Relaxed structures from a DFT study of B on O's site in LiNbO3 (R3c)

They can include metastable forms and reference structures, such as a clean host or a free molecule. Learned potentials proposed many of the starting structures, and made any amorphous part.

A periodic cell (BLi16Nb16O47, charge +4, net moment 1 μB), relaxed in HSE06:
80
Lattice="-5.1376 -8.8986 0 -10.2753 0 0 -5.1376 -2.9662 -9.2559" pbc="T T T"
Li -7.76 -7.442 -9.248
Nb -12.901 -10.255 -9.135
Nb -10.145 -5.969 -8.628
Nb -17.978 -10.388 -8.541
Nb -15.516 -5.962 -8.549
O -17.339 -8.868 -7.673
O -11.929 -6.172 -7.675
O -14.969 -4.284 -7.658
O -11.702 -2.746 -7.704
O -9.326 -10.649 -7.647
O -12.155 -8.932 -7.602
O -9.248 -7.291 -7.648
O -14.443 -7.141 -7.625
O -6.822 -6.153 -7.614
O -9.651 -4.447 -7.616
O -13.569 -10.773 -7.344
Li -12.742 -4.408 -7.209
Li -10.235 -8.933 -7.124
Li -15.455 -8.767 -6.886
Li -7.851 -4.674 -6.744
B -12.703 -9.843 -6.587
Nb -12.716 -7.235 -6.299
Nb -7.735 -7.503 -6.244
Nb -10.23 -3.071 -6.224
Nb -5.096 -3.068 -6.238
O -11.537 -10.508 -5.904
O -13.509 -8.999 -5.658
O -15.904 -10.339 -5.467
O -8.791 -8.803 -5.359
O -16.318 -7.719 -5.386
O -6.173 -4.297 -5.375
O -11.176 -7.571 -5.3
O -8.301 -6.024 -5.257
O -13.524 -5.905 -5.303
O -11.34 -4.257 -5.334
O -8.686 -3.37 -5.23
O -13.856 -3.109 -5.232
Li -17.987 -10.348 -4.698
Li -15.464 -6.028 -4.69
Li -10.227 -5.886 -4.678
Li -7.729 -1.649 -4.382
Nb -15.403 -8.967 -3.966
Nb -10.262 -8.783 -3.862
Nb -12.862 -4.452 -3.936
Nb -7.698 -4.491 -3.841
O -11.901 -9.169 -3.074
O -6.745 -9.16 -3.126
Li -7.654 -7.452 -3.078
O -14.754 -7.446 -3.095
O -9.24 -1.354 -3.065
O -4.16 -1.293 -3.079
O -9.602 -7.365 -2.952
O -11.85 -5.799 -3.025
O -6.675 -5.84 -3.021
O -9.346 -4.701 -2.985
O -4.226 -4.681 -2.999
O -12.235 -3.013 -2.954
O -7.046 -2.97 -2.999
Li -12.902 -7.516 -2.366
Li -10.226 -2.948 -2.35
Li -5.142 -2.915 -2.345
Nb -10.456 -5.856 -1.652
Nb -5.062 -5.898 -1.675
Nb -2.522 -1.522 -1.711
Nb -7.712 -1.512 -1.591
O -13.402 -8.851 -0.727
O -8.447 -8.782 -0.692
O -6.066 -7.348 -0.662
O -11.212 -7.233 -0.697
O -13.757 -6.195 -0.733
O -8.692 -5.929 -0.664
O -5.772 -4.512 -0.677
O -10.993 -4.36 -0.688
O -3.648 -2.779 -0.677
O -8.779 -2.738 -0.685
O -6.107 -1.774 -0.695
O -11.252 -1.625 -0.698
Li -15.257 -8.954 -0.216
Li -5.265 -0.111 -0.156
Li -7.71 -4.262 -0.025

A periodic cell (BLi16Nb16O47, charge +3), relaxed in HSE06:
80
Lattice="-5.1376 -8.8986 0 -10.2753 0 0 -5.1376 -2.9662 -9.2559" pbc="T T T"
Li -10.22 -3 -9.253
Li -12.816 -7.444 -9.243
Nb -17.778 -10.325 -8.637
Nb -15.371 -5.968 -8.598
Nb -12.888 -10.395 -8.493
Nb -10.306 -5.882 -8.526
Li -10.358 -8.764 -8.193
O -17.296 -8.83 -7.687
O -12.267 -8.818 -7.693
O -9.252 -7.216 -7.696
O -14.754 -4.339 -7.721
O -14.504 -10.601 -7.621
O -14.453 -7.196 -7.614
O -11.901 -6.162 -7.608
O -6.776 -6.082 -7.599
O -9.664 -4.376 -7.637
O -11.882 -2.781 -7.617
O -6.705 -2.713 -7.483
O -9.301 -10.345 -7.431
Li -15.399 -8.908 -6.883
Li -12.79 -4.478 -6.927
Li -7.797 -4.355 -6.93
Nb -7.656 -7.268 -6.355
Nb -5.122 -3.205 -6.281
B -9.505 -9.906 -6.154
Nb -12.828 -7.456 -6.185
Nb -10.314 -2.981 -6.183
O -8.801 -8.933 -5.511
O -16.063 -10.357 -5.298
O -13.887 -8.74 -5.335
O -16.431 -7.662 -5.331
O -11.23 -7.72 -5.264
O -8.392 -5.95 -5.302
O -13.466 -5.932 -5.312
O -11.302 -4.295 -5.315
O -13.793 -3.241 -5.319
O -8.673 -3.218 -5.297
O -6.173 -4.302 -5.249
Li -10.318 -5.949 -4.681
Li -15.395 -5.999 -4.604
Li -12.783 -1.599 -4.498
Li -7.972 -1.503 -4.51
Nb -15.474 -8.907 -3.902
Nb -12.859 -4.481 -3.88
Nb -7.727 -4.448 -3.864
Nb -10.277 -8.857 -3.836
O -11.927 -9.192 -3.059
O -6.82 -9.122 -3.015
O -14.819 -7.376 -3.033
O -9.609 -7.389 -3.002
O -11.857 -5.791 -2.987
O -6.763 -5.775 -2.97
O -9.396 -4.662 -2.982
O -4.226 -4.687 -3.003
O -12.237 -2.944 -3.006
O -7.117 -2.948 -2.987
O -9.302 -1.291 -2.994
O -4.159 -1.327 -3.041
Li -12.886 -7.429 -2.42
Li -10.323 -2.908 -2.391
Li -7.719 -7.437 -2.267
Li -5.143 -2.969 -2.316
Nb -5.165 -5.952 -1.635
Nb -10.251 -5.848 -1.615
Nb -7.732 -1.463 -1.564
Nb -2.593 -1.494 -1.573
O -13.497 -8.861 -0.673
O -8.317 -8.851 -0.668
O -11.266 -7.272 -0.721
O -8.685 -6.159 -0.692
O -10.947 -4.409 -0.653
O -8.727 -2.811 -0.683
O -3.614 -2.781 -0.716
O -11.229 -1.71 -0.711
O -6.097 -1.705 -0.693
O -6.119 -7.225 -0.614
O -13.84 -6.178 -0.641
O -5.757 -4.475 -0.628
Li -15.433 -8.93 -0.178
Li -2.666 -4.437 -0.104

A periodic cell (BLi16Nb16O47, charge +2, net moment 1 μB), relaxed in HSE06:
80
Lattice="-5.1376 -8.8986 0 -10.2753 0 0 -5.1376 -2.9662 -9.2559" pbc="T T T"
Li -12.836 -7.447 -9.222
Li -10.214 -2.994 -9.236
Nb -17.784 -10.338 -8.646
Nb -15.377 -5.994 -8.616
Nb -12.889 -10.392 -8.489
Nb -10.313 -5.88 -8.526
Li -10.349 -8.765 -8.162
O -17.311 -8.826 -7.698
O -12.253 -8.826 -7.691
O -9.275 -7.217 -7.685
O -14.724 -4.249 -7.708
O -14.516 -10.597 -7.625
O -14.423 -7.219 -7.617
O -11.904 -6.148 -7.61
O -6.812 -6.067 -7.553
O -9.662 -4.375 -7.639
O -11.886 -2.783 -7.611
O -6.724 -2.705 -7.466
O -9.312 -10.327 -7.404
Li -15.408 -8.895 -6.892
Li -12.825 -4.472 -6.939
Li -7.795 -4.365 -6.9
Nb -7.644 -7.245 -6.371
Nb -5.113 -3.213 -6.295
Nb -12.847 -7.449 -6.191
Nb -10.324 -2.982 -6.185
B -9.505 -9.88 -6.126
O -8.783 -8.918 -5.497
O -16.078 -10.364 -5.295
O -13.887 -8.745 -5.333
O -16.417 -7.668 -5.328
O -11.236 -7.706 -5.28
O -13.478 -5.93 -5.305
O -8.403 -5.926 -5.294
O -11.301 -4.299 -5.312
O -6.173 -4.325 -5.271
O -13.799 -3.244 -5.286
O -8.676 -3.204 -5.308
Li -10.308 -5.962 -4.702
Li -15.406 -6.003 -4.603
Li -12.79 -1.611 -4.482
Li -7.978 -1.511 -4.496
Nb -15.484 -8.898 -3.907
Nb -10.277 -8.872 -3.858
Nb -12.864 -4.484 -3.878
Nb -7.729 -4.459 -3.889
O -11.929 -9.176 -3.087
O -6.823 -9.127 -3.01
O -14.824 -7.372 -3.03
O -9.598 -7.394 -3.03
O -11.868 -5.807 -2.99
O -6.758 -5.773 -2.969
O -9.391 -4.663 -3.007
O -4.226 -4.687 -2.988
O -12.233 -2.951 -3
O -7.115 -2.935 -3.017
O -9.305 -1.285 -3.003
O -4.161 -1.33 -3.031
Li -12.899 -7.453 -2.422
Li -10.312 -2.926 -2.373
Li -7.724 -7.44 -2.263
Li -5.141 -2.965 -2.322
Nb -5.178 -5.952 -1.625
Nb -10.245 -5.865 -1.642
Nb -7.72 -1.477 -1.575
Nb -2.588 -1.498 -1.564
O -8.324 -8.863 -0.662
O -13.483 -8.84 -0.698
O -11.263 -7.273 -0.694
O -8.676 -6.174 -0.7
O -10.921 -4.415 -0.707
O -8.671 -2.786 -0.69
O -3.6 -2.797 -0.71
O -11.223 -1.7 -0.709
O -6.066 -1.698 -0.711
O -6.12 -7.241 -0.62
O -13.852 -6.174 -0.631
O -5.773 -4.475 -0.626
Li -10.269 -0.06 -0.167
Li -2.653 -4.451 -0.092

A periodic cell (BLi16Nb16O47, charge +1), relaxed in HSE06:
80
Lattice="-5.1376 -8.8986 0 -10.2753 0 0 -5.1376 -2.9662 -9.2559" pbc="T T T"
Li -10.256 -11.821 -9.128
Nb -17.986 -10.369 -8.526
Nb -12.834 -10.379 -8.521
Nb -15.403 -5.925 -8.524
Nb -10.28 -5.898 -8.517
O -14.482 -10.595 -7.671
O -12.2 -8.853 -7.66
O -14.396 -7.295 -7.677
O -9.267 -7.229 -7.67
O -6.758 -6.151 -7.662
O -11.908 -6.134 -7.657
O -14.737 -4.473 -7.653
O -9.61 -4.405 -7.653
O -11.821 -2.775 -7.686
O -9.316 -10.549 -7.615
O -17.322 -8.827 -7.645
O -6.698 -2.748 -7.603
Li -10.267 -8.852 -7.096
Li -15.427 -8.944 -6.977
Li -7.638 -4.431 -7.003
Li -12.831 -4.403 -6.946
Nb -7.714 -7.478 -6.255
Nb -12.95 -7.413 -6.285
Nb -10.269 -2.957 -6.231
Nb -5.106 -2.945 -6.134
O -16.056 -10.334 -5.354
O -8.746 -8.735 -5.354
O -11.221 -7.663 -5.4
O -6.229 -4.394 -5.417
O -11.254 -4.28 -5.362
O -13.652 -3.19 -5.4
O -13.901 -8.716 -5.348
O -16.39 -7.639 -5.311
O -13.477 -5.916 -5.346
O -8.394 -5.918 -5.332
O -8.653 -3.154 -5.338
Li -17.996 -10.386 -4.691
Li -10.306 -5.816 -4.655
Li -13.028 -10.367 -4.635
Li -15.403 -5.932 -4.635
Nb -7.68 -4.583 -4.068
B -5.631 -2.252 -4.103
Nb -10.403 -8.694 -3.999
Nb -15.458 -8.915 -3.907
Nb -12.842 -4.419 -3.933
O -6.73 -2.802 -3.311
O -4.61 -1.574 -3.329
O -6.865 -9.171 -3.064
O -11.98 -8.993 -3.058
O -11.778 -5.724 -3.088
O -9.259 -1.324 -3.065
O -14.826 -7.412 -3.016
O -9.572 -7.373 -3.005
O -6.693 -5.746 -3.015
O -4.168 -4.718 -3.028
O -9.265 -4.612 -3.031
O -12.249 -2.898 -3.011
Li -10.199 -2.999 -2.378
Li -7.709 -7.422 -2.274
Li -12.84 -7.314 -2.312
Li -5.058 -3.109 -2.079
Nb -5.143 -5.955 -1.586
Nb -10.243 -5.886 -1.602
Nb -2.483 -1.485 -1.556
Nb -7.694 -1.421 -1.602
O -10.896 -4.359 -0.754
O -8.675 -2.769 -0.784
O -13.469 -8.856 -0.697
O -8.351 -8.872 -0.749
O -6.137 -7.265 -0.706
O -11.276 -7.183 -0.737
O -13.775 -6.153 -0.716
O -8.624 -6.132 -0.711
O -5.755 -4.41 -0.727
O -3.579 -2.774 -0.749
O -6.074 -1.689 -0.722
O -11.194 -1.644 -0.66
Li -7.68 -4.448 -0.074
Li -10.277 -8.839 -0.031
Li -12.836 -4.436 -0.047

A periodic cell (BLi16Nb16O47, net moment 1 μB), relaxed in HSE06:
80
Lattice="-5.1376 -8.8986 0 -10.2753 0 0 -5.1376 -2.9662 -9.2559" pbc="T T T"
Li -5.138 -2.954 -9.13
Nb -15.406 -5.943 -8.562
Nb -18.042 -10.365 -8.502
Nb -12.856 -10.363 -8.537
Nb -10.286 -5.906 -8.525
O -6.793 -6.252 -7.76
O -14.492 -10.561 -7.666
O -12.187 -8.852 -7.671
O -14.39 -7.257 -7.684
O -9.304 -7.243 -7.659
O -14.763 -4.447 -7.686
O -9.62 -4.404 -7.665
O -11.839 -2.786 -7.68
O -9.34 -10.61 -7.573
O -17.351 -8.866 -7.625
O -11.906 -6.131 -7.631
O -6.734 -2.751 -7.58
Li -7.684 -4.529 -7.188
Li -15.409 -8.881 -6.969
Li -10.264 -8.864 -7.047
Li -12.885 -4.405 -6.926
Nb -7.739 -7.465 -6.254
Nb -10.315 -2.943 -6.258
Nb -12.859 -7.417 -6.244
Nb -5.3 -3.158 -6.095
O -6.176 -4.804 -5.691
O -8.782 -8.784 -5.377
O -13.933 -8.698 -5.382
O -11.237 -7.807 -5.356
O -8.405 -5.942 -5.372
O -11.275 -4.27 -5.377
O -8.673 -3.167 -5.365
O -16.06 -10.355 -5.32
O -16.412 -7.67 -5.313
O -13.441 -5.936 -5.315
O -13.787 -3.245 -5.295
Li -13.23 -10.298 -4.717
Li -2.63 -1.527 -4.671
Li -15.347 -6.054 -4.644
Li -10.251 -5.837 -4.589
B -6.2 -2.472 -4.278
Nb -7.544 -4.485 -4.206
Nb -15.448 -8.864 -3.89
Nb -10.242 -8.853 -3.865
Nb -12.826 -4.378 -3.922
O -11.762 -5.724 -3.088
O -6.585 -5.643 -3.082
O -9.194 -4.697 -3.083
O -6.902 -2.714 -3.145
O -9.242 -1.283 -3.061
O -6.785 -9.065 -2.995
O -11.883 -9.03 -2.971
O -14.778 -7.355 -3.033
O -9.571 -7.373 -3.029
O -4.126 -4.647 -2.964
O -12.163 -2.885 -3.019
O -4.112 -1.291 -2.995
Li -10.151 -3.021 -2.431
Li -12.762 -7.3 -2.302
Li -7.672 -7.322 -2.299
Li -4.965 -2.968 -2.144
Nb -10.217 -5.853 -1.66
Nb -5.129 -5.899 -1.587
Nb -2.535 -1.454 -1.577
Nb -7.713 -1.379 -1.563
O -10.857 -4.327 -0.801
O -8.668 -2.76 -0.767
O -13.51 -8.8 -0.688
O -8.33 -8.844 -0.683
O -6.13 -7.213 -0.719
O -11.264 -7.145 -0.75
O -13.784 -6.118 -0.675
O -8.604 -6.135 -0.72
O -5.769 -4.36 -0.731
O -3.56 -2.763 -0.704
O -6.083 -1.658 -0.694
O -11.207 -1.637 -0.668
Li -10.299 -8.795 -0.054
Li -12.79 -4.423 -0.056
Li -7.705 -4.442 -0.058

A periodic cell (BLi16Nb16O47, charge -1), relaxed in HSE06:
80
Lattice="-5.1376 -8.8986 0 -10.2753 0 0 -5.1376 -2.9662 -9.2559" pbc="T T T"
Li -5.13 -2.951 -9.099
Nb -15.401 -5.929 -8.553
Nb -18.048 -10.359 -8.525
Nb -12.859 -10.373 -8.536
Nb -10.291 -5.903 -8.532
O -6.797 -6.248 -7.752
O -14.516 -10.565 -7.674
O -12.189 -8.846 -7.679
O -14.393 -7.262 -7.681
O -9.31 -7.238 -7.657
O -14.756 -4.453 -7.681
O -9.619 -4.404 -7.669
O -11.86 -2.792 -7.691
O -9.343 -10.597 -7.583
O -17.359 -8.864 -7.634
O -11.91 -6.129 -7.635
O -6.771 -2.74 -7.553
Li -7.689 -4.528 -7.177
Li -10.267 -8.869 -7.058
Li -15.421 -8.883 -6.985
Li -12.9 -4.391 -6.911
Nb -10.337 -2.942 -6.272
Nb -7.738 -7.454 -6.25
Nb -12.859 -7.422 -6.245
Nb -5.33 -3.137 -6.019
O -6.179 -4.792 -5.691
O -8.781 -8.787 -5.381
O -13.92 -8.719 -5.39
O -11.234 -7.796 -5.359
O -8.385 -5.938 -5.371
O -11.288 -4.292 -5.397
O -16.077 -10.353 -5.325
O -16.404 -7.67 -5.322
O -13.455 -5.948 -5.317
O -13.736 -3.234 -5.275
O -8.749 -3.208 -5.332
Li -13.183 -10.348 -4.774
Li -2.624 -1.523 -4.66
Li -15.352 -6.053 -4.63
Li -10.242 -5.842 -4.592
B -6.18 -2.498 -4.267
Nb -7.5 -4.417 -4.212
Nb -15.434 -8.876 -3.896
Nb -10.246 -8.872 -3.873
Nb -12.822 -4.359 -3.942
O -11.751 -5.727 -3.097
O -6.578 -5.653 -3.08
O -9.195 -4.7 -3.052
O -6.916 -2.715 -3.089
O -9.245 -1.294 -3.067
O -6.768 -9.058 -2.991
O -11.879 -9.03 -2.974
O -14.768 -7.364 -3.04
O -9.576 -7.392 -3.038
O -4.109 -4.656 -2.964
O -12.141 -2.882 -3.003
O -4.076 -1.264 -2.972
Li -10.147 -3.027 -2.423
Li -12.754 -7.291 -2.301
Li -7.676 -7.312 -2.312
Li -4.966 -2.971 -2.198
Nb -10.216 -5.828 -1.685
Nb -5.149 -5.897 -1.604
Nb -2.528 -1.458 -1.576
Nb -7.702 -1.397 -1.571
O -11.275 -7.139 -0.756
O -10.864 -4.322 -0.794
O -8.665 -2.763 -0.757
O -13.517 -8.806 -0.706
O -8.322 -8.848 -0.678
O -6.131 -7.214 -0.712
O -13.795 -6.115 -0.685
O -8.615 -6.141 -0.721
O -5.77 -4.355 -0.735
O -3.556 -2.767 -0.706
O -11.194 -1.628 -0.656
O -6.075 -1.641 -0.68
Li -10.304 -8.771 -0.059
Li -7.714 -4.459 -0.057
Li -12.784 -4.435 -0.059

A periodic cell (BLi16Nb16O47, charge -2, net moment 1 μB), relaxed in HSE06:
80
Lattice="-5.1376 -8.8986 0 -10.2753 0 0 -5.1376 -2.9662 -9.2559" pbc="T T T"
Li -15.405 -3.062 -9.219
Nb -12.95 -10.605 -8.717
Nb -17.896 -10.387 -8.557
Nb -15.327 -6.008 -8.556
Nb -10.262 -5.933 -8.538
O -9.29 -10.662 -7.704
O -9.198 -7.227 -7.7
O -6.737 -6.176 -7.659
O -14.777 -4.452 -7.665
O -6.743 -2.864 -7.724
O -11.83 -2.835 -7.66
O -14.489 -10.609 -7.648
O -17.309 -8.889 -7.628
O -14.309 -7.275 -7.64
O -11.846 -6.329 -7.607
O -9.642 -4.435 -7.636
O -11.995 -9.194 -7.281
Li -9.86 -8.927 -7.261
Li -15.325 -8.868 -6.931
Li -12.931 -4.511 -6.897
Li -7.635 -4.482 -6.931
Nb -5.191 -2.84 -6.263
Nb -7.653 -7.353 -6.235
Nb -10.297 -2.95 -6.192
B -11.44 -9.727 -6.063
Nb -12.656 -7.564 -6.088
O -8.674 -8.648 -5.373
O -8.315 -5.841 -5.363
O -16.085 -10.335 -5.335
O -13.948 -8.71 -5.29
O -16.335 -7.581 -5.297
O -13.449 -5.942 -5.288
O -11.282 -4.27 -5.336
O -6.187 -4.209 -5.328
O -13.773 -3.185 -5.279
O -8.69 -3.152 -5.285
O -11.144 -7.236 -5.06
Li -15.385 -5.887 -4.718
Li -2.656 -1.487 -4.642
Li -10.165 -5.775 -4.519
Li -7.885 -1.472 -4.47
Nb -10.446 -9.009 -4.309
Nb -12.921 -4.491 -3.981
Nb -15.428 -8.878 -3.882
Nb -7.646 -4.426 -3.911
O -4.132 -1.319 -3.119
O -11.982 -9.157 -2.993
O -6.811 -9.076 -3.036
O -14.776 -7.393 -2.965
O -6.713 -5.778 -3.014
O -4.243 -4.68 -3.02
O -9.309 -4.649 -3.03
O -12.191 -2.927 -3.039
O -7.057 -2.927 -2.99
O -9.334 -1.329 -3.006
O -9.665 -7.306 -2.942
O -11.874 -5.667 -2.928
Li -7.786 -7.461 -2.52
Li -5.123 -2.9 -2.401
Li -12.782 -7.409 -2.325
Li -10.284 -3.023 -2.222
Nb -2.607 -1.606 -1.774
Nb -10.202 -6.025 -1.686
Nb -5.146 -5.941 -1.568
Nb -7.678 -1.4 -1.63
O -3.636 -2.813 -0.763
O -8.428 -8.88 -0.729
O -13.497 -8.836 -0.712
O -11.292 -7.26 -0.697
O -6.135 -7.25 -0.663
O -13.8 -6.116 -0.662
O -10.833 -4.403 -0.709
O -5.811 -4.445 -0.682
O -8.712 -2.76 -0.719
O -11.308 -1.701 -0.748
O -8.598 -6.121 -0.613
O -6.1 -1.714 -0.649
Li -7.749 -4.361 -0.051
Li -12.745 -4.412 -0.048
Li -5.202 -0.049 -0.043

A periodic cell (BLi16Nb16O47, charge -3), relaxed in HSE06:
80
Lattice="-5.1376 -8.8986 0 -10.2753 0 0 -5.1376 -2.9662 -9.2559" pbc="T T T"
Nb -17.896 -10.37 -8.582
Nb -15.361 -6.012 -8.579
Nb -10.273 -5.875 -8.538
Nb -12.644 -10.406 -8.314
O -6.614 -3.1 -7.865
O -9.275 -10.654 -7.764
O -12.114 -8.582 -7.837
O -14.726 -4.49 -7.76
O -9.247 -7.215 -7.7
O -6.759 -6.186 -7.69
O -9.586 -4.373 -7.654
O -11.779 -2.78 -7.667
O -14.329 -10.558 -7.575
O -17.302 -8.874 -7.643
O -14.373 -7.258 -7.627
O -11.845 -6.069 -7.614
Li -10.09 -8.928 -7.356
Li -7.651 -4.539 -6.968
Li -15.359 -8.858 -6.91
Li -12.95 -4.502 -6.901
Nb -5.26 -2.829 -6.325
Nb -12.653 -7.592 -6.189
Nb -7.7 -7.388 -6.244
Nb -10.286 -2.957 -6.204
B -11.401 -9.996 -5.848
O -16.063 -10.318 -5.354
O -8.684 -8.693 -5.38
O -13.417 -5.938 -5.355
O -8.34 -5.872 -5.37
O -13.869 -3.183 -5.377
O -13.942 -8.67 -5.304
O -16.36 -7.576 -5.317
O -6.227 -4.271 -5.347
O -11.274 -4.247 -5.334
O -8.703 -3.169 -5.267
O -11.13 -7.28 -5.171
Li -15.338 -5.889 -4.818
Li -2.679 -1.546 -4.625
Li -10.188 -5.8 -4.519
Li -7.92 -1.492 -4.489
Nb -10.446 -8.998 -4.222
Nb -12.906 -4.484 -3.982
Nb -15.43 -8.858 -3.898
Nb -7.625 -4.447 -3.925
O -4.266 -4.684 -3.06
O -12.279 -2.909 -3.12
O -4.164 -1.25 -3.103
O -11.968 -9.126 -3.041
O -6.798 -9.046 -3.032
O -14.772 -7.382 -2.973
O -9.676 -7.309 -3.002
O -6.733 -5.783 -2.966
O -11.905 -5.683 -2.98
O -9.31 -4.656 -3.049
O -7.048 -2.929 -3.004
O -9.319 -1.307 -3.023
Li -12.785 -7.404 -2.356
Li -5.08 -2.917 -2.395
Li -10.372 -3.025 -2.313
Li -7.78 -7.445 -2.233
Nb -10.149 -6.03 -1.665
Nb -2.61 -1.447 -1.661
Nb -5.133 -5.904 -1.589
Nb -7.675 -1.458 -1.612
O -13.473 -8.851 -0.75
O -10.836 -4.428 -0.754
O -3.597 -2.774 -0.768
O -11.232 -1.762 -0.83
O -8.271 -8.861 -0.666
O -11.274 -7.269 -0.72
O -8.61 -6.215 -0.655
O -13.771 -6.091 -0.694
O -5.757 -4.376 -0.727
O -8.645 -2.803 -0.737
O -6.049 -1.645 -0.695
O -6.076 -7.204 -0.606
Li -12.767 -4.38 -0.106
Li -10.174 -8.851 -0.04
Li -7.713 -4.483 -0.018
Li -10.247 -0.125 -0.048

A periodic cell (BLi16Nb16O47, charge +5), relaxed in DD-RSH-CAM:
80
Lattice="-5.1376 -8.8986 0 -10.2753 0 0 -5.1376 -2.9662 -9.2559" pbc="T T T"
Li -7.755 -7.468 -9.225
Nb -12.883 -10.242 -9.139
Nb -10.194 -5.948 -8.575
Nb -17.969 -10.392 -8.538
Nb -15.51 -5.983 -8.537
O -17.369 -8.867 -7.666
O -9.248 -7.255 -7.667
O -11.897 -6.205 -7.683
O -15.02 -4.285 -7.68
O -11.668 -2.729 -7.708
O -9.29 -10.676 -7.643
O -12.124 -8.969 -7.65
O -14.424 -7.127 -7.614
O -6.803 -6.19 -7.602
O -9.651 -4.461 -7.632
O -13.54 -10.777 -7.375
Li -10.209 -8.952 -7.161
Li -12.723 -4.404 -7.208
Li -15.465 -8.76 -6.852
Li -7.852 -4.702 -6.724
B -12.673 -9.862 -6.629
Nb -12.717 -7.262 -6.274
Nb -7.733 -7.511 -6.233
Nb -5.111 -3.089 -6.24
Nb -10.244 -3.049 -6.205
O -11.535 -10.534 -5.944
O -13.456 -9.007 -5.715
O -15.859 -10.334 -5.43
O -8.806 -8.785 -5.351
O -16.345 -7.757 -5.356
O -6.174 -4.302 -5.368
O -11.182 -7.568 -5.298
O -8.283 -6.036 -5.253
O -13.472 -5.904 -5.302
O -11.345 -4.232 -5.342
O -8.694 -3.395 -5.258
O -13.881 -3.137 -5.23
Li -15.467 -6.046 -4.692
Li -10.214 -5.867 -4.689
Li -7.784 -10.355 -4.649
Li -7.731 -1.632 -4.396
Nb -15.458 -8.975 -3.902
Nb -10.264 -8.766 -3.852
Nb -7.698 -4.481 -3.851
Nb -12.877 -4.428 -3.926
O -11.89 -9.172 -3.076
O -6.779 -9.152 -3.051
O -14.775 -7.455 -3.106
Li -7.664 -7.403 -3.118
O -4.157 -1.256 -3.052
O -9.624 -7.352 -2.951
O -6.664 -5.807 -3.019
O -11.85 -5.726 -3.008
O -9.327 -4.71 -2.984
O -4.191 -4.699 -3.001
O -7.074 -2.957 -3.01
O -12.259 -2.924 -3.014
O -9.243 -1.332 -3.048
Li -12.92 -7.519 -2.355
Li -10.226 -2.936 -2.359
Li -5.17 -2.903 -2.358
Nb -5.068 -5.893 -1.661
Nb -10.45 -5.845 -1.657
Nb -7.708 -1.513 -1.595
Nb -2.593 -1.544 -1.642
O -13.371 -8.86 -0.723
O -8.414 -8.84 -0.69
O -6.066 -7.339 -0.67
O -11.216 -7.199 -0.707
O -13.775 -6.217 -0.731
O -8.682 -5.957 -0.668
O -5.738 -4.506 -0.693
O -10.968 -4.353 -0.687
O -3.607 -2.8 -0.732
O -8.782 -2.706 -0.675
O -6.096 -1.796 -0.703
O -11.31 -1.656 -0.705
Li -10.101 -0.076 -0.224
Li -5.295 -0.093 -0.173
Li -7.713 -4.244 -0.042

A periodic cell (BLi16Nb16O47, charge +4, net moment 1 μB), relaxed in DD-RSH-CAM:
80
Lattice="-5.1376 -8.8986 0 -10.2753 0 0 -5.1376 -2.9662 -9.2559" pbc="T T T"
Li -7.765 -7.451 -9.247
Nb -12.909 -10.249 -9.128
Nb -10.131 -5.958 -8.623
Nb -17.977 -10.393 -8.538
Nb -15.522 -5.963 -8.549
O -17.365 -8.875 -7.667
O -11.912 -6.203 -7.679
O -15.006 -4.285 -7.661
O -11.692 -2.738 -7.711
O -9.305 -10.666 -7.637
O -12.138 -8.943 -7.607
O -9.246 -7.274 -7.639
O -14.439 -7.118 -7.628
O -6.813 -6.177 -7.612
O -9.654 -4.454 -7.62
O -13.54 -10.768 -7.345
Li -12.716 -4.427 -7.232
Li -10.225 -8.938 -7.135
Li -15.461 -8.752 -6.879
Li -7.855 -4.693 -6.734
B -12.68 -9.844 -6.597
Nb -12.703 -7.241 -6.299
Nb -7.736 -7.505 -6.239
Nb -10.238 -3.073 -6.217
Nb -5.105 -3.078 -6.235
O -11.532 -10.514 -5.917
O -13.48 -8.995 -5.677
O -15.87 -10.344 -5.466
O -16.325 -7.739 -5.39
O -6.177 -4.288 -5.363
O -8.788 -8.785 -5.344
O -11.176 -7.572 -5.29
O -8.281 -6.03 -5.256
O -13.491 -5.912 -5.312
O -11.344 -4.248 -5.347
O -8.699 -3.394 -5.24
O -13.88 -3.128 -5.228
Li -7.742 -10.348 -4.685
Li -15.453 -6.039 -4.694
Li -10.221 -5.884 -4.68
Li -7.724 -1.642 -4.388
Nb -15.412 -8.967 -3.96
Nb -10.264 -8.768 -3.854
Nb -12.869 -4.445 -3.921
Nb -7.701 -4.487 -3.846
O -11.885 -9.173 -3.064
O -6.738 -9.156 -3.13
O -14.772 -7.451 -3.101
Li -7.649 -7.437 -3.073
O -9.23 -1.333 -3.068
O -4.159 -1.269 -3.075
O -11.846 -5.765 -3.013
O -6.674 -5.819 -3.021
O -9.333 -4.712 -2.982
O -4.205 -4.705 -2.996
O -12.229 -3.003 -3.004
O -7.07 -2.969 -3
O -9.613 -7.359 -2.948
Li -12.914 -7.515 -2.366
Li -10.222 -2.936 -2.355
Li -5.145 -2.908 -2.346
Nb -5.075 -5.901 -1.661
Nb -2.534 -1.509 -1.703
Nb -10.45 -5.85 -1.647
Nb -7.713 -1.51 -1.592
O -13.392 -8.857 -0.724
O -8.451 -8.772 -0.667
O -6.08 -7.337 -0.669
O -11.227 -7.205 -0.701
O -13.781 -6.215 -0.726
O -5.763 -4.525 -0.68
O -10.983 -4.361 -0.687
O -3.673 -2.814 -0.689
O -8.787 -2.718 -0.689
O -6.122 -1.783 -0.686
O -11.272 -1.639 -0.693
O -8.705 -5.935 -0.646
Li -15.262 -8.961 -0.238
Li -5.276 -0.104 -0.17
Li -7.716 -4.243 -0.025
